Computed properties of BaSr2WO6 (C2/m)

BaSr2WO6 was modelled from Ba3WO6 (C2/m) by replacing 66.7% of the Ba by Sr in an ordered pattern.

Structure relaxed by r2SCAN in our DFT code. Also run on that structure: the hybrid HSE06 (our DFT code). Relaxed separately: PBEsol (our DFT code).

Computing times, on virtual CPUs of a shared Intel Xeon server
Method | k-points | One run
r2SCAN (our DFT code) | 5×5×5 | 2.7 min on 1 CPU
PBEsol (our DFT code) | 5×5×5 | 86 s on 1 CPU
mTASK (VASP) | 5×5×5 | not given
HSE06 (our DFT code) | 3×3×3 | 1.8 min on 1 CPU
DD-RSH-CAM (our DFT code) | 3×3×3 | 2.6 min on 1 CPU
One run is the wall time to compute the 10-atom cell from scratch, at fixed geometry with those k-points, plus any analysis of its bands, orbitals and charges, which differs between methods. One run of DD-RSH-CAM (our DFT code) leaves out the run for its permittivity.

A machine-learned potential finds that this structure, once disturbed, distorts and gains at least 35 meV per atom. Spin-orbit coupling is left out of the properties listed below, though the crystal holds W.

The crystal is monoclinic (C2/m). Its primitive cell in POSCAR format:
BaSr2WO6
1.0
5.1132 -2.9848 0.0941
5.1132 2.9848 0.0941
-3.2732 0 5.1503
O Ba Sr W
6 1 2 1
Direct
0.3054 0.3054 0.1756
0.6946 0.6946 0.8244
0.8035 0.3513 0.3712
0.1965 0.6487 0.6288
0.6487 0.1965 0.6288
0.3513 0.8035 0.3712
0 0 0
0.2421 0.2421 0.7133
0.7579 0.7579 0.2867
0.5 0.5 0.5

Band gap (eV): r2SCAN gives 3.20, HSE06 gives 4.24, PBEsol gives 2.76
Formation energy (eV/atom): r2SCAN gives −2.889, PBEsol gives −2.733
Volume per atom (Å³): r2SCAN gives 15.90, PBEsol gives 15.62
Harmonic-mean electron mass (m_e): r2SCAN gives 0.876, PBEsol gives 0.836
Harmonic-mean hole mass (m_e): r2SCAN gives 3.19

In r2SCAN the gap is indirect; the valence edge is mainly O p. The hybrid DD-RSH-CAM in our DFT code disagrees on the band gap, giving 5.63 eV.

At 0 K, r2SCAN finds no imaginary vibration at the zone centre, though PBEsol finds almost no stiffness against one strain.